Relaxed structures: Hf3RuCu2

One point defect at a time was put into Hf3RuCu2: Ru-on-Cu antisite; Hf vacancy (next to 8 Cu). The perfect cell has 24 atoms. Its lattice was held, and the atoms relaxed.

A neutral Ru-on-Cu antisite in Hf3RuCu2 (P4/mmm), 24-atom cell, relaxed in r2SCAN (VASP):
{"group": "I4mm", "cell": {"a": 6.448, "c": 19.279}, "sites": [["Cu", "2a", 0, 0, 0.1678], ["Cu", "2a", 0, 0, 0.6641], ["Cu", "2a", 0, 0, 0.8346], ["Cu", "4b", 0, 0.5, 0.1669], ["Cu", "4b", 0, 0.5, 0.3336], ["Hf", "8c", 0.2493, 0.2493, 0.2504], ["Hf", "8c", 0.2493, 0.2493, 0.0832], ["Hf", "8c", 0.2493, 0.2493, 0.4165], ["Ru", "2a", 0, 0, 0.3315], ["Ru", "2a", 0, 0, 0.5009], ["Ru", "2a", 0, 0, 0.9998], ["Ru", "4b", 0, 0.5, 0.4999]]}

A neutral Ru-on-Cu antisite in Hf3RuCu2 (P4/mmm), 24-atom cell, relaxed in PBEsol (VASP):
{"group": "I4mm", "cell": {"a": 6.41, "c": 19.136}, "sites": [["Cu", "2a", 0, 0, 0.1673], ["Cu", "2a", 0, 0, 0.6646], ["Cu", "2a", 0, 0, 0.8345], ["Cu", "4b", 0, 0.5, 0.1668], ["Cu", "4b", 0, 0.5, 0.3337], ["Hf", "8c", 0.2491, 0.2491, 0.4166], ["Hf", "8c", 0.2493, 0.2493, 0.2504], ["Hf", "8c", 0.2494, 0.2494, 0.0831], ["Ru", "2a", 0, 0, 0.3315], ["Ru", "2a", 0, 0, 0.5011], ["Ru", "2a", 0, 0, 0.9998], ["Ru", "4b", 0, 0.5, 0.4998]]}

A neutral Hf vacancy (next to 8 Cu) in Hf3RuCu2 (P4/mmm), 24-atom cell, relaxed in r2SCAN (VASP):
{"group": "I4/mmm", "cell": {"a": 6.448, "c": 19.279}, "sites": [["Cu", "16m", 0.2401, 0.2401, 0.416], ["Hf", "2b", 0, 0, 0.5], ["Hf", "4c", 0, 0.5, 0], ["Hf", "4e", 0, 0, 0.1575], ["Hf", "4e", 0, 0, 0.3298], ["Hf", "8g", 0, 0.5, 0.1667], ["Ru", "8f", 0.25, 0.25, 0.25]]}

A neutral Hf vacancy (next to 8 Cu) in Hf3RuCu2 (P4/mmm), 24-atom cell, relaxed in PBEsol (VASP):
{"group": "I4/mmm", "cell": {"a": 6.41, "c": 19.136}, "sites": [["Cu", "16m", 0.2288, 0.2288, 0.0771], ["Hf", "2b", 0, 0, 0.5], ["Hf", "4c", 0, 0.5, 0], ["Hf", "4e", 0, 0, 0.1676], ["Hf", "4e", 0, 0, 0.3374], ["Hf", "8g", 0, 0.5, 0.1655], ["Ru", "8f", 0.25, 0.25, 0.25]]}
